Ba2UCuS6 (Fm-3m)

This crystal was derived from Ba2UMnO6 (Fm-3m) by replacing O by S, then replacing Mn by Cu.

We optimised the atoms and lattice with plane-wave PBEsol in our DFT code, keeping the symmetry. For comparison we relaxed it with the machine-learned potential SevenNet-l3i5 and r2SCAN (VASP).

Computing times, on virtual CPUs of a shared AMD EPYC server
Method | k-points | One run
PBEsol (our DFT code) | 5×5×5 | 6.1 s on 1 CPU
r2SCAN (VASP) | 5×5×5 | not given
MGGAC (VASP) | 5×5×5 | not given
r2SCAN+SOC (VASP) | 5×5×5 | not given
HSE06 (our DFT code) | 5×5×5 | 2.4 min on 4 CPUs
SevenNet-l3i5 | n/a | 1.1 s on 1 CPU
One run is the wall time to compute the 10-atom cell from scratch, at fixed geometry with those k-points, plus any analysis of its bands, orbitals and charges, which differs between methods.

A machine-learned potential finds that this structure, once disturbed, distorts and gains at least 21 meV per atom. The formation energy's elemental references include the S8 molecule. Spin-orbit coupling is strong in a 5f shell, and a method leaves it out unless its name or settings say otherwise. Spin-orbit coupling splits 5f bands by about 1 eV, so the gaps, masses and densities of states of a method without it are rough. PBEsol: Without a Hubbard U, the 5f levels lie too near the Fermi level, and PBEsol's volumes for magnetic 5f compounds are typically 4 to 5% below the measured ones. r2SCAN: A partly filled 5f shell can settle in one of several states, which need not be the lowest, nor the same in every cell. The density of states is a broadened average over interpolated bands, and can be 20% or more from the value at the Fermi level itself.

Cubic, Fm-3m (No. 225), with a = 9.748 Å
S 24e (0, 0, 0.256)
Cu 4b (0, 0, 1/2)
Ba 8c (1/4, 1/4, 1/4)
U 4a (0, 0, 0)

Formation energy (eV/atom): PBEsol gives −1.375, SevenNet-l3i5 gives −1.358, r2SCAN gives −1.577
Volume per atom (Å³): PBEsol gives 23.15, SevenNet-l3i5 gives 24.67, r2SCAN gives 24.11
Bulk modulus (GPa): PBEsol gives 69, SevenNet-l3i5 gives 64
Density of states at E_F (states/eV per atom): PBEsol gives 0.78, r2SCAN gives 0.81
Shear modulus (GPa): PBEsol gives 10, SevenNet-l3i5 gives 16

It has no band gap in PBEsol, and the states at the Fermi level are mainly S p, U f and Cu d. It has none in HSE06 either.

At 0 K, PBEsol finds it unstable, with imaginary vibration at the zone centre (down to 72i cm⁻¹).